Orthorhombic Sn4PbSi3 from first principles

This crystal was derived from Sn4GeSi3 (Pmm2; itself made from Si by substitution) by replacing Ge by Pb.

Method
r2SCAN: meta-GGA DFT (VASP), gave the structure
PBE: plane-wave DFT (GPAW), relaxed for itself
PET-OMat-S: machine-learned potential, relaxed for itself
LDA: plane-wave DFT (VASP), relaxed for itself

Computing times, on virtual CPUs of a shared server
Method | k-points | One run
r2SCAN (VASP) | 9×9×3 | not given
r2SCAN (GPAW) | 9×9×3 | 5.5 min on 8 CPUs
PBE (GPAW) | 9×9×3 | 2.2 min on 4 CPUs
LDA (VASP) | 9×9×3 | not given
LAK (VASP) | 9×9×3 | not given
PET-OMat-S | n/a | under 1 s on 1 CPU
One run is the wall time to compute the 8-atom cell from scratch, at fixed geometry with those k-points, plus any analysis of its bands, orbitals and charges, which differs between methods.

The density of states is a broadened average over interpolated bands, and can be 20% or more from the value at the Fermi level itself. The orbitals' densities at the program's own Fermi level add up to more than the r2SCAN density of states. Two such values in three are over 10% too low, and some by half.

Properties
Formation energy (eV/atom): r2SCAN gives 0.198, PBE gives 0.195, PET-OMat-S gives 0.202, LDA gives 0.201
Volume per atom (Å³): r2SCAN gives 29.56, PBE gives 30.42, PET-OMat-S gives 30.58, LDA gives 28.87
Bulk modulus (GPa): PET-OMat-S gives 44
Density of states at E_F (states/eV per atom): r2SCAN gives 0.08, PBE gives 0.15, LDA gives 0.14

It has no band gap in r2SCAN.

Stability
At 0 K, PET-OMat-S finds no imaginary vibration in a supercell of 32 atoms. In r2SCAN it is unstable against its elements.

Structure
{"space_group": "Pmm2 (No. 25)", "abc_angstrom": [4.329, 4.359, 12.536], "angles": [90, 90, 90], "sites": [["Si", "1b", 0, 0.5, 0.6165], ["Si", "1d", 0.5, 0.5, 0.5188], ["Si", "1d", 0.5, 0.5, 0.9912], ["Pb", "1a", 0, 0, 0.2549], ["Sn", "1a", 0, 0, 0.7335], ["Sn", "1c", 0.5, 0, 0.4017], ["Sn", "1b", 0, 0.5, 0.1091], ["Sn", "1c", 0.5, 0, 0.8741]]}